Relaxed structures from a DFT study of Bi on Si's site in Si3N4 (P63/m)

They can include metastable forms and reference structures, such as a clean host or a free molecule. Learned potentials proposed many of the starting structures, and made any amorphous part.

A periodic cell (BiN96Si71, charge -1), relaxed in r2SCAN:
168
Lattice="0 13.1731 0 11.4083 6.5866 0 -3.8028 6.5866 -11.6244" pbc="T T T"
N -2.141 8.643 -10.895
N 1.019 11.011 -10.899
N 3.772 10.962 -10.897
Si -2.281 11.614 -10.899
Si 5.337 11.639 -10.899
Si 2.407 12.026 -10.899
N -2.313 13.404 -10.901
N 5.043 13.378 -10.9
Bi 7.501 14.004 -10.898
N 1.315 15.117 -10.899
Si -0.247 15.852 -10.897
N -2.771 17.587 -10.897
N 0.006 17.563 -10.898
N 4.78 17.602 -10.9
N 7.607 17.636 -10.896
Si 1.593 18.245 -10.897
Si 6.269 18.55 -10.899
Si -1.347 18.609 -10.895
N 1.416 19.969 -10.895
N 5.207 21.759 -10.899
Si 3.616 22.416 -10.899
N 6.228 11.248 -9.453
Si -2.42 14.319 -9.458
Si 3.997 17.101 -9.457
N -1.397 6.396 -9.438
Si -1.458 8.163 -9.429
N 0.11 8.812 -9.388
Si 0.218 10.535 -9.438
N -1.358 11.212 -9.441
N 2.373 12.969 -9.44
Si 5.03 14.323 -9.378
Si 2.144 14.69 -9.44
N -1.044 15.381 -9.431
N 3.711 15.393 -9.436
N 2.406 17.797 -9.439
N 6.141 19.553 -9.439
Si 1.435 20.908 -9.435
Si 6.013 21.26 -9.444
N 2.838 21.901 -9.447
N 7.6 21.956 -9.444
Si 7.811 23.665 -9.446
N 6.501 15.163 -9.334
Si -1.393 5.439 -7.984
N -2.398 8.565 -8.012
Si 3.6 9.245 -7.988
N 1.02 11.015 -7.976
N 3.785 10.957 -7.997
N 8.607 11.011 -7.992
Si -2.23 11.634 -8.015
Si 5.364 11.643 -7.98
Si 2.42 12.022 -7.981
N -2.411 13.37 -8.001
N 1.337 15.134 -7.977
Si 7.384 15.812 -8.04
Si -0.235 15.859 -7.979
N 7.587 17.536 -7.982
N -0.015 17.573 -7.981
N 4.806 17.569 -7.996
Si 1.58 18.236 -7.984
Si 6.216 18.589 -8.011
N 1.417 19.959 -7.984
N 5.19 21.746 -7.988
N 5.062 13.335 -7.947
Si 8.975 20.905 -6.552
N -1.42 6.383 -6.531
Si 1.373 7.739 -6.534
Si -1.6 8.111 -6.542
N -0.004 8.782 -6.529
N 2.78 8.752 -6.541
Si 0.197 10.502 -6.54
Si 7.805 10.496 -6.537
N -1.39 11.199 -6.544
N 6.221 11.205 -6.538
N 2.374 12.969 -6.529
Si 5.171 14.322 -6.527
Si 2.197 14.692 -6.531
N 6.595 15.315 -6.539
N -1.039 15.351 -6.533
N 3.79 15.366 -6.534
Si 4.002 17.08 -6.544
N 2.414 17.78 -6.534
N 6.183 19.543 -6.547
Si 6.01 21.267 -6.542
N 7.597 21.953 -6.541
N -0.015 4.384 -5.085
Si 1.578 5.058 -5.078
Si -1.392 5.428 -5.079
N 1.399 6.786 -5.084
N 5.167 8.553 -5.093
Si 3.582 9.257 -5.09
N 1.005 10.998 -5.082
N 3.79 10.975 -5.09
N 8.61 10.998 -5.084
Si 5.381 11.653 -5.084
Si 2.407 12.018 -5.083
N 5.198 13.375 -5.071
N 1.363 15.144 -5.081
N 8.979 15.142 -5.085
Si -0.227 15.838 -5.073
Si 7.388 15.835 -5.095
N 4.808 17.579 -5.091
N 7.593 17.555 -5.081
Si 9.183 18.235 -5.096
Si 6.211 18.596 -5.096
N 8.998 19.958 -5.102
N 2.414 4.612 -3.628
N 6.178 6.378 -3.648
Si 1.37 7.731 -3.628
Si 5.999 8.1 -3.641
N -0.004 8.78 -3.632
N 2.765 8.765 -3.641
N 7.59 8.78 -3.643
Si 0.199 10.496 -3.632
Si 7.805 10.493 -3.63
N 6.216 11.193 -3.635
N 2.38 12.971 -3.633
N 9.988 12.959 -3.627
Si 5.177 14.329 -3.627
Si 2.199 14.7 -3.626
Si 9.815 14.684 -3.635
N -1.015 15.317 -3.628
N 6.587 15.336 -3.632
N 3.796 15.368 -3.638
Si 4 17.088 -3.634
N 10.024 17.792 -3.636
Si 8.972 20.907 -3.649
N -0.019 4.364 -2.187
Si 1.572 5.047 -2.159
Si 6.223 5.433 -2.194
N 1.397 6.784 -2.177
N 5.139 8.545 -2.196
Si 3.568 9.271 -2.191
N 1.001 11.01 -2.176
N 3.788 10.985 -2.192
N 8.609 10.984 -2.179
Si 5.383 11.651 -2.184
Si 2.409 12.026 -2.182
Si 10.019 12.004 -2.163
N 5.219 13.373 -2.18
N 1.402 15.15 -2.155
N 8.995 15.16 -2.188
Si 7.404 15.831 -2.187
N 7.588 17.543 -2.173
N 4.822 17.601 -2.197
Si 9.167 18.228 -2.194
N 8.865 19.921 -2.228
Si -0.224 2.64 -2.128
Si 8.832 7.736 -0.797
N 10.302 8.579 -0.834
N 3.911 15.399 -0.779
Si 4.021 3.949 -0.735
N 2.444 4.625 -0.732
N 6.176 6.382 -0.734
Si 1.382 7.734 -0.719
Si 5.946 8.102 -0.732
N -0.005 8.783 -0.729
N 2.76 8.795 -0.74
N 7.513 8.806 -0.74
Si 0.204 10.492 -0.723
Si 7.799 10.513 -0.717
N 6.208 11.21 -0.731
N 2.405 12.983 -0.729
N 9.944 12.967 -0.735
Si 5.238 14.323 -0.731
Si 9.816 14.674 -0.73
Si 2.343 14.75 -0.737
N 6.641 15.314 -0.725
N 10.031 17.834 -0.72

A periodic cell (BiN96Si71, charge -3), relaxed in r2SCAN:
168
Lattice="0 13.1731 0 11.4083 6.5866 0 -3.8028 6.5866 -11.6244" pbc="T T T"
Si 1.671 18.203 -10.953
N -2.178 8.616 -10.884
N 3.758 10.938 -10.897
N 1.017 10.976 -10.896
Si -2.255 11.632 -10.904
Si 5.323 11.616 -10.875
Si 2.397 12.006 -10.897
N 5.014 13.336 -10.851
N -2.282 13.422 -10.9
Bi 7.528 13.761 -10.866
N 1.293 15.076 -10.886
Si -0.237 15.854 -10.897
N 0.048 17.55 -10.912
N -2.729 17.553 -10.897
N 4.808 17.621 -10.889
N 7.637 17.672 -10.911
Si -1.299 18.604 -10.886
Si 6.282 18.556 -10.9
N 1.446 19.946 -10.913
N 5.197 21.748 -10.901
Si 3.601 22.397 -10.904
Si -2.41 14.327 -9.453
Si 4.02 17.089 -9.477
Si 7.817 23.674 -9.45
Si -1.498 8.115 -9.447
N 0.088 8.787 -9.386
Si 0.212 10.502 -9.436
N 6.19 11.146 -9.438
N -1.346 11.221 -9.438
N 2.355 12.951 -9.437
Si 5.061 14.332 -9.387
Si 2.153 14.678 -9.443
N 6.462 15.248 -9.392
N -1.039 15.39 -9.426
N 3.712 15.382 -9.423
N 2.426 17.787 -9.444
N -1.233 19.544 -9.424
N 6.158 19.564 -9.436
Si 1.414 20.882 -9.448
Si 6.018 21.268 -9.445
N 2.823 21.886 -9.448
N 7.609 21.957 -9.442
Si 7.367 15.806 -8.094
Si -1.355 5.432 -7.993
N -2.409 8.555 -8.019
Si 3.595 9.239 -7.995
N 1.018 10.999 -7.974
N 3.778 10.952 -7.994
N 8.617 11.026 -8.003
Si -2.23 11.635 -8.015
Si 5.361 11.635 -7.987
Si 2.413 12.014 -7.981
N -2.401 13.375 -7.992
N 1.345 15.118 -7.974
Si -0.22 15.85 -7.981
N 7.592 17.539 -7.984
N 0.01 17.553 -7.967
N 4.809 17.581 -7.995
Si 1.601 18.228 -8
Si 6.222 18.59 -8.014
N 1.44 19.952 -7.98
N 5.185 21.736 -7.984
N 5.089 13.332 -7.95
Si -1.605 8.114 -6.561
Si 7.808 10.511 -6.552
N 6.599 15.325 -6.554
Si 4.014 17.082 -6.55
N -1.401 6.388 -6.547
Si 1.377 7.74 -6.541
N -0.004 8.783 -6.527
N 2.784 8.755 -6.539
Si 0.196 10.502 -6.535
N -1.386 11.209 -6.537
N 6.215 11.201 -6.542
N 2.375 12.969 -6.529
Si 5.186 14.323 -6.538
Si 2.21 14.694 -6.53
N -1.032 15.355 -6.538
N 3.801 15.367 -6.532
N 2.427 17.782 -6.535
N 6.193 19.548 -6.543
Si 8.983 20.911 -6.537
Si 6.015 21.273 -6.539
N 7.604 21.962 -6.541
N -0.004 4.399 -5.105
Si 1.589 5.068 -5.085
Si -1.381 5.444 -5.094
N 1.414 6.796 -5.085
N 5.176 8.555 -5.085
Si 3.591 9.265 -5.091
N 1.005 11.009 -5.081
N 3.784 10.984 -5.097
N 8.613 11.025 -5.112
Si 5.377 11.657 -5.087
Si 2.406 12.03 -5.076
N 5.198 13.38 -5.078
N 1.372 15.153 -5.085
N 8.98 15.16 -5.101
Si 7.385 15.843 -5.111
Si -0.215 15.853 -5.086
N 4.82 17.576 -5.091
N 7.598 17.564 -5.08
Si 9.187 18.249 -5.085
Si 6.219 18.604 -5.09
N 9.007 19.973 -5.077
N -1.002 2.184 -3.659
Si 7.804 10.534 -3.651
N 6.198 11.178 -3.658
N 10.016 13.006 -3.668
Si 9.82 14.716 -3.652
N 2.432 4.629 -3.637
N 6.194 6.384 -3.638
Si 1.38 7.75 -3.632
Si 6.019 8.115 -3.624
N 0.005 8.799 -3.636
N 2.772 8.784 -3.645
N 7.609 8.804 -3.623
Si 0.207 10.513 -3.626
N 2.368 12.981 -3.622
Si 5.169 14.322 -3.625
Si 2.157 14.715 -3.597
N 6.58 15.345 -3.643
N 3.776 15.361 -3.628
Si 4.004 17.078 -3.639
N 10.027 17.788 -3.629
Si 9.005 20.939 -3.611
N 8.571 11.142 -2.266
N -0.002 4.457 -2.243
Si 1.59 5.079 -2.169
Si 6.219 5.427 -2.186
N 1.43 6.814 -2.181
N 5.135 8.526 -2.19
Si 3.583 9.281 -2.19
N 1.011 11.016 -2.171
N 3.811 10.989 -2.197
Si 2.431 12.026 -2.171
Si 10.017 12.069 -2.199
N 5.231 13.358 -2.187
N 8.994 15.169 -2.197
Si 7.4 15.841 -2.193
N 4.831 17.574 -2.203
N 7.6 17.556 -2.175
Si 9.189 18.24 -2.172
N 8.988 19.939 -2.194
Si -0.322 2.765 -2.118
Si 5.445 11.62 -2.15
N 1.317 15.179 -2.138
N 9.817 9.202 -1.014
Si 8.146 10.287 -0.776
N 3.874 15.376 -0.79
Si 4.019 3.921 -0.738
N 2.462 4.643 -0.744
N 6.131 6.348 -0.729
Si 1.396 7.749 -0.717
Si 8.976 7.761 -0.741
Si 5.943 8.078 -0.716
N 7.498 8.69 -0.694
N 0.001 8.787 -0.731
N 2.767 8.807 -0.744
Si 0.218 10.494 -0.715
N 6.296 11.133 -0.749
N 2.423 12.977 -0.723
N 9.967 12.989 -0.74
Si 5.217 14.307 -0.739
Si 9.818 14.685 -0.734
Si 2.27 14.75 -0.725
N 6.622 15.317 -0.739
N 10.023 17.791 -0.697

A periodic cell (BiN96Si71, charge -2, atomic moments summing to 0.6 μB), relaxed in r2SCAN:
168
Lattice="0 13.1731 0 11.4083 6.5866 0 -3.8028 6.5866 -11.6244" pbc="T T T"
N -2.149 8.62 -10.896
N 1.019 10.995 -10.898
N 3.767 10.956 -10.898
Si -2.268 11.623 -10.897
Si 5.33 11.637 -10.9
Si 2.402 12.017 -10.899
N -2.292 13.415 -10.899
N 5.057 13.375 -10.9
Bi 7.558 13.828 -10.896
N 1.315 15.096 -10.899
Si -0.236 15.841 -10.897
N 0.032 17.544 -10.9
N -2.754 17.591 -10.898
N 4.777 17.618 -10.901
N 7.622 17.664 -10.895
Si 1.615 18.238 -10.899
Si -1.306 18.601 -10.896
Si 6.272 18.551 -10.899
N 1.433 19.963 -10.898
N 5.204 21.753 -10.9
Si 3.612 22.41 -10.9
N 6.212 11.205 -9.458
Si -2.413 14.324 -9.455
Si 4.016 17.085 -9.457
N -1.317 6.38 -9.437
Si -1.486 8.145 -9.436
N 0.097 8.8 -9.383
Si 0.217 10.519 -9.436
N -1.349 11.218 -9.437
N 2.366 12.958 -9.44
Si 5.074 14.354 -9.394
Si 2.153 14.68 -9.442
N 6.444 15.297 -9.354
N -1.036 15.384 -9.428
N 3.709 15.383 -9.44
N 2.42 17.79 -9.437
N 6.145 19.559 -9.437
Si 1.426 20.903 -9.436
Si 6.018 21.263 -9.445
N 2.833 21.898 -9.446
N 7.608 21.959 -9.445
Si 7.814 23.672 -9.449
Si 7.365 15.822 -8.069
Si -1.374 5.435 -7.988
N -2.407 8.565 -8.012
Si 3.602 9.245 -7.99
N 1.024 11.005 -7.975
N 3.789 10.957 -7.996
N 8.616 11.015 -7.996
Si -2.227 11.637 -8.012
Si 5.37 11.647 -7.991
Si 2.422 12.016 -7.983
N 5.091 13.34 -7.963
N -2.4 13.376 -7.997
N 1.343 15.124 -7.977
Si -0.224 15.854 -7.976
N 7.595 17.55 -7.97
N 0 17.563 -7.972
N 4.802 17.589 -7.99
Si 1.594 18.232 -7.985
Si 6.222 18.592 -8.01
N 1.43 19.956 -7.981
N 5.192 21.744 -7.986
Si -1.604 8.112 -6.552
N -1.41 6.383 -6.535
Si 1.376 7.738 -6.535
N -0.002 8.78 -6.526
N 2.785 8.751 -6.54
Si 0.201 10.499 -6.538
Si 7.811 10.501 -6.542
N -1.38 11.205 -6.54
N 6.225 11.204 -6.545
N 2.381 12.966 -6.531
Si 5.189 14.326 -6.542
Si 2.208 14.691 -6.533
N 6.603 15.324 -6.538
N -1.031 15.352 -6.53
N 3.8 15.366 -6.538
Si 4.01 17.081 -6.544
N 2.421 17.777 -6.53
N 6.191 19.548 -6.543
Si 8.983 20.908 -6.545
Si 6.016 21.27 -6.542
N 7.604 21.957 -6.541
N -0.008 4.386 -5.088
Si 1.585 5.057 -5.077
Si -1.384 5.43 -5.082
N 1.405 6.786 -5.083
N 5.174 8.554 -5.091
Si 3.589 9.258 -5.091
N 1.012 10.997 -5.081
N 3.795 10.975 -5.094
N 8.616 11.002 -5.09
Si 5.387 11.655 -5.091
Si 2.413 12.019 -5.083
N 5.206 13.376 -5.082
N 1.373 15.143 -5.083
N 8.986 15.144 -5.087
Si -0.218 15.839 -5.069
Si 7.394 15.837 -5.099
N 4.815 17.579 -5.089
N 7.601 17.558 -5.076
Si 9.19 18.239 -5.092
Si 6.219 18.597 -5.095
N 9.005 19.962 -5.094
N 2.423 4.616 -3.628
N 6.184 6.377 -3.644
Si 1.375 7.733 -3.627
Si 6.01 8.1 -3.638
N 0.001 8.783 -3.631
N 2.771 8.765 -3.644
N 7.599 8.78 -3.641
Si 0.204 10.501 -3.629
Si 7.812 10.496 -3.634
N 6.221 11.189 -3.644
N 2.389 12.969 -3.633
N 9.996 12.964 -3.632
Si 5.183 14.328 -3.635
Si 2.197 14.7 -3.619
Si 9.82 14.686 -3.637
N -1.007 15.326 -3.631
N 6.592 15.338 -3.636
N 3.799 15.365 -3.643
Si 4.006 17.084 -3.634
N 10.03 17.793 -3.632
Si 8.989 20.912 -3.635
N -0.011 4.378 -2.199
Si 1.576 5.049 -2.158
Si 6.225 5.428 -2.191
N 1.407 6.789 -2.177
N 5.144 8.536 -2.196
Si 3.578 9.267 -2.193
N 1.01 11.013 -2.175
N 3.802 10.976 -2.204
N 8.604 11.006 -2.189
Si 5.396 11.648 -2.187
Si 2.428 12.022 -2.181
Si 10.024 12.008 -2.165
N 5.232 13.37 -2.189
N 1.392 15.15 -2.158
N 8.997 15.158 -2.19
Si 7.406 15.832 -2.188
N 7.593 17.544 -2.175
N 4.827 17.591 -2.196
Si 9.173 18.234 -2.186
N 8.893 19.927 -2.213
Si -0.243 2.651 -2.102
Si 8.878 7.769 -0.782
N 10.241 8.719 -0.818
N 3.899 15.387 -0.786
Si 4.019 3.932 -0.735
N 2.453 4.631 -0.733
N 6.169 6.371 -0.733
Si 1.389 7.738 -0.718
Si 5.954 8.093 -0.73
N 0.002 8.786 -0.728
N 2.767 8.798 -0.743
N 7.51 8.796 -0.738
Si 0.208 10.499 -0.722
Si 7.819 10.498 -0.72
N 6.222 11.202 -0.737
N 2.482 12.966 -0.733
N 9.949 12.973 -0.737
Si 5.229 14.318 -0.735
Si 2.315 14.732 -0.734
Si 9.82 14.678 -0.731
N 6.637 15.313 -0.729
N 10.015 17.794 -0.718

A periodic cell (BiN96Si71, atomic moments summing to 0.7 μB), relaxed in r2SCAN:
168
Lattice="0 13.1731 0 11.4083 6.5866 0 -3.8028 6.5866 -11.6244" pbc="T T T"
N -2.153 8.64 -10.893
N 1.02 11.009 -10.898
N 3.771 10.953 -10.899
Si 5.335 11.628 -10.899
Si -2.191 11.659 -10.897
Si 2.412 12.023 -10.899
N -2.323 13.406 -10.899
N 5.045 13.367 -10.899
Bi 7.503 13.968 -10.897
N 1.319 15.111 -10.898
Si -0.24 15.848 -10.895
N -2.768 17.581 -10.896
N 0.009 17.558 -10.895
N 4.782 17.591 -10.898
N 7.617 17.638 -10.897
Si 1.593 18.242 -10.896
Si -1.343 18.602 -10.894
Si 6.196 18.592 -10.898
N 1.416 19.964 -10.896
N 5.204 21.747 -10.898
Si 3.61 22.409 -10.9
N 6.228 11.239 -9.453
N -1.397 6.39 -9.437
Si -1.46 8.154 -9.431
N 0.107 8.806 -9.392
Si 0.233 10.521 -9.436
N -1.353 11.212 -9.442
N 2.376 12.963 -9.439
Si -2.416 14.329 -9.447
Si 5.032 14.313 -9.381
Si 2.146 14.682 -9.439
N -1.038 15.375 -9.429
N 3.715 15.386 -9.437
Si 3.989 17.088 -9.449
N 2.408 17.794 -9.438
N 6.16 19.549 -9.443
Si 1.435 20.901 -9.435
Si 6.016 21.27 -9.444
N 2.835 21.896 -9.447
N 7.603 21.954 -9.445
Si 7.812 23.666 -9.445
N 6.505 15.157 -9.349
Si 7.386 15.789 -8.05
N 7.59 17.533 -8.082
Si -1.392 5.433 -7.981
N -2.395 8.561 -8.011
Si 3.599 9.24 -7.987
N 1.018 11.013 -7.976
N 3.787 10.951 -7.998
Si -2.221 11.64 -8.01
Si 5.366 11.638 -7.98
Si 2.424 12.018 -7.979
N -2.409 13.369 -7.998
N 1.341 15.129 -7.976
Si -0.229 15.855 -7.974
N -0.013 17.568 -7.975
N 4.805 17.567 -7.995
Si 1.581 18.233 -7.981
Si 6.208 18.584 -8.007
N 1.416 19.955 -7.984
N 5.189 21.731 -7.99
N 8.608 24.179 -7.992
N 5.069 13.331 -7.948
N 6.193 19.535 -6.552
N -1.416 6.376 -6.528
Si 1.376 7.735 -6.534
Si -1.596 8.103 -6.54
N 2.782 8.747 -6.541
N -0.003 8.777 -6.529
Si 0.199 10.496 -6.538
Si 7.805 10.493 -6.536
N -1.394 11.19 -6.548
N 6.221 11.198 -6.538
N 2.377 12.964 -6.528
Si 5.173 14.318 -6.529
Si 2.199 14.686 -6.529
N 6.597 15.32 -6.547
N -1.035 15.35 -6.527
N 3.792 15.363 -6.534
Si 3.999 17.076 -6.538
N 2.413 17.777 -6.53
Si 8.98 20.906 -6.544
Si 6.014 21.263 -6.541
N 7.6 21.949 -6.542
N -0.013 4.38 -5.057
Si 1.579 5.056 -5.076
Si -1.392 5.422 -5.077
N 1.401 6.782 -5.083
N 5.169 8.545 -5.094
Si 3.585 9.254 -5.09
N 1.004 10.996 -5.083
N 3.791 10.971 -5.089
N 8.611 10.994 -5.083
Si 5.383 11.65 -5.084
Si 2.408 12.014 -5.081
N 5.204 13.372 -5.074
N 1.367 15.14 -5.078
N 8.98 15.133 -5.084
Si -0.222 15.833 -5.067
Si 7.391 15.829 -5.098
N 4.806 17.578 -5.089
N 7.595 17.551 -5.108
Si 9.185 18.233 -5.095
Si 6.212 18.591 -5.096
N 9.006 19.955 -5.098
N -1.012 2.149 -3.618
N 2.41 4.606 -3.622
N 6.184 6.372 -3.649
Si 1.374 7.732 -3.631
Si 6.002 8.095 -3.641
N -0.004 8.775 -3.63
N 2.768 8.761 -3.64
N 7.594 8.775 -3.641
Si 0.2 10.493 -3.632
Si 7.802 10.488 -3.632
N 6.217 11.189 -3.634
N 2.382 12.966 -3.631
N 9.996 12.951 -3.62
Si 5.18 14.325 -3.63
Si 2.203 14.693 -3.625
Si 9.818 14.679 -3.634
N 6.588 15.336 -3.636
N 3.798 15.365 -3.636
Si 4.002 17.082 -3.633
N 10.022 17.783 -3.637
Si 8.976 20.904 -3.644
Si 1.581 5.053 -2.16
Si 6.226 5.429 -2.194
N 1.398 6.783 -2.176
N 5.143 8.539 -2.196
Si 3.573 9.267 -2.192
N 1.002 11.006 -2.176
N 3.79 10.98 -2.187
N 8.609 10.981 -2.177
Si 5.383 11.649 -2.185
Si 2.411 12.02 -2.181
Si 10.01 11.999 -2.165
N 5.22 13.37 -2.181
N 1.406 15.148 -2.152
N 8.993 15.145 -2.185
Si 7.403 15.826 -2.189
N 7.59 17.537 -2.179
N 4.82 17.599 -2.195
Si 9.168 18.223 -2.194
N 8.873 19.917 -2.224
Si -0.22 2.618 -2.116
N -0.017 4.361 -2.086
Si 8.835 7.727 -0.791
N 10.306 8.573 -0.818
N 3.908 15.393 -0.774
Si 4.035 3.935 -0.734
N 2.449 4.626 -0.728
N 6.18 6.376 -0.735
Si 1.386 7.743 -0.726
Si 5.948 8.095 -0.732
N -0.003 8.781 -0.726
N 2.766 8.789 -0.738
N 7.517 8.798 -0.737
Si 0.206 10.493 -0.723
Si 7.791 10.501 -0.723
N 6.211 11.207 -0.729
N 2.404 12.977 -0.726
N 9.961 12.963 -0.728
Si 5.237 14.316 -0.732
Si 2.341 14.741 -0.732
Si 9.818 14.684 -0.73
N 6.638 15.311 -0.727
N 10.03 17.825 -0.72

A periodic cell (BiN96Si71, charge -4, atomic moments summing to 0.7 μB), relaxed in r2SCAN:
168
Lattice="0 13.1731 0 11.4083 6.5866 0 -3.8028 6.5866 -11.6244" pbc="T T T"
Bi 7.538 13.658 -11.023
N -2.205 8.596 -10.91
N 3.749 10.919 -10.891
N 1.019 10.975 -10.892
Si -2.253 11.634 -10.902
Si 5.308 11.615 -10.86
Si 2.406 12.008 -10.893
N -2.276 13.424 -10.898
N 1.286 15.085 -10.89
Si -0.246 15.874 -10.898
N -2.7 17.463 -10.892
N 0.023 17.569 -10.907
N 4.802 17.627 -10.891
N 7.642 17.679 -10.912
Si 1.657 18.197 -10.95
Si 6.279 18.549 -10.896
Si -1.354 18.633 -10.906
N 1.452 19.946 -10.908
N 5.191 21.735 -10.896
Si 3.593 22.383 -10.897
N 4.927 13.308 -10.828
Si -1.538 8.12 -9.457
Si 4.034 17.065 -9.472
Si 7.818 23.653 -9.452
N 0.063 8.784 -9.394
Si 0.209 10.498 -9.436
N 6.191 11.129 -9.434
N -1.347 11.224 -9.432
N 2.325 12.947 -9.432
Si -2.405 14.325 -9.449
Si 5.089 14.344 -9.389
Si 2.145 14.677 -9.447
N -1.034 15.385 -9.423
N 3.696 15.367 -9.424
N 2.427 17.776 -9.446
N -1.259 19.553 -9.419
N 6.159 19.56 -9.432
Si 1.396 20.88 -9.449
Si 6.014 21.259 -9.44
N 2.811 21.881 -9.44
N 7.605 21.94 -9.431
N 6.34 15.408 -9.291
Si 7.338 15.836 -8.07
Si -1.36 5.434 -7.998
N -2.43 8.564 -8.017
Si 3.59 9.238 -7.994
N 1.019 10.986 -7.97
N 3.777 10.951 -7.995
Si -2.228 11.641 -8.006
Si 5.365 11.636 -7.988
Si 2.408 12.011 -7.984
N -2.389 13.38 -7.985
N 1.341 15.12 -7.973
Si -0.221 15.852 -7.981
N 0.008 17.556 -7.966
N 4.785 17.62 -7.984
N 7.596 17.564 -7.953
Si 1.603 18.224 -8.005
Si 6.216 18.594 -8.007
N 1.433 19.95 -7.978
N 5.179 21.73 -7.979
N 8.618 24.19 -8.003
N 5.109 13.329 -7.945
Si -1.615 8.116 -6.567
Si 7.809 10.51 -6.552
N -1.409 6.389 -6.547
Si 1.373 7.737 -6.54
N -0.008 8.779 -6.527
N 2.783 8.751 -6.535
Si 0.196 10.497 -6.531
N -1.38 11.213 -6.529
N 6.215 11.193 -6.541
N 2.375 12.968 -6.534
Si 5.202 14.333 -6.545
Si 2.216 14.696 -6.538
N 6.61 15.331 -6.513
N -1.032 15.359 -6.536
N 3.807 15.371 -6.535
Si 4.013 17.089 -6.548
N 2.421 17.779 -6.531
N 6.196 19.553 -6.534
Si 8.985 20.913 -6.532
Si 6.016 21.274 -6.535
N 7.605 21.962 -6.536
N -0.004 4.4 -5.104
Si 1.589 5.066 -5.083
Si -1.381 5.446 -5.095
N 1.411 6.795 -5.082
N 5.18 8.556 -5.08
Si 3.595 9.263 -5.09
N 1.009 11.005 -5.078
N 3.786 10.982 -5.104
N 8.614 11.026 -5.114
Si 5.379 11.659 -5.089
Si 2.409 12.028 -5.084
N 5.204 13.38 -5.082
N 1.379 15.154 -5.091
N 8.991 15.167 -5.093
Si 7.396 15.848 -5.089
Si -0.209 15.852 -5.09
N 4.821 17.583 -5.088
N 7.606 17.569 -5.062
Si 9.194 18.253 -5.075
Si 6.224 18.605 -5.085
N 9.014 19.978 -5.072
Si 7.807 10.538 -3.651
N 6.202 11.175 -3.663
N 10.022 13.01 -3.668
N -0.993 15.357 -3.663
N 2.437 4.631 -3.636
N 6.198 6.385 -3.635
Si 1.384 7.75 -3.63
Si 6.029 8.115 -3.619
N 0.013 8.803 -3.631
N 2.781 8.773 -3.646
N 7.616 8.807 -3.624
Si 0.214 10.518 -3.616
N 2.379 12.977 -3.635
Si 5.181 14.32 -3.627
Si 2.167 14.711 -3.605
Si 9.829 14.72 -3.647
N 6.587 15.349 -3.629
N 3.786 15.359 -3.633
Si 4.01 17.077 -3.637
N 10.033 17.789 -3.62
Si 9.012 20.94 -3.598
N 0.005 4.464 -2.252
N 8.566 11.157 -2.268
Si 1.597 5.081 -2.168
Si 6.222 5.43 -2.18
N 1.435 6.815 -2.18
N 5.15 8.521 -2.186
Si 3.596 9.269 -2.19
N 1.025 11.02 -2.165
N 3.827 10.97 -2.222
Si 2.465 12.02 -2.183
Si 10.019 12.07 -2.198
N 5.251 13.354 -2.195
N 1.331 15.188 -2.153
N 8.996 15.167 -2.193
Si 7.402 15.841 -2.18
N 4.834 17.575 -2.202
N 7.603 17.557 -2.166
Si 9.191 18.246 -2.161
N 8.99 19.943 -2.188
Si -0.312 2.771 -2.124
Si 5.453 11.615 -2.15
N 9.816 9.23 -1.038
Si 8.167 10.276 -0.777
N 2.561 12.98 -0.77
N 3.878 15.38 -0.793
Si 4.024 3.921 -0.735
N 2.467 4.647 -0.741
N 6.121 6.347 -0.727
Si 1.399 7.751 -0.716
Si 9.033 7.755 -0.704
Si 5.962 8.082 -0.707
N 7.522 8.681 -0.688
N -0.002 8.78 -0.738
N 2.772 8.803 -0.75
Si 0.219 10.489 -0.712
N 6.288 11.125 -0.746
N 9.968 12.985 -0.738
Si 5.21 14.297 -0.74
Si 2.277 14.732 -0.737
Si 9.818 14.68 -0.729
N 6.621 15.306 -0.734
N 10.013 17.772 -0.687
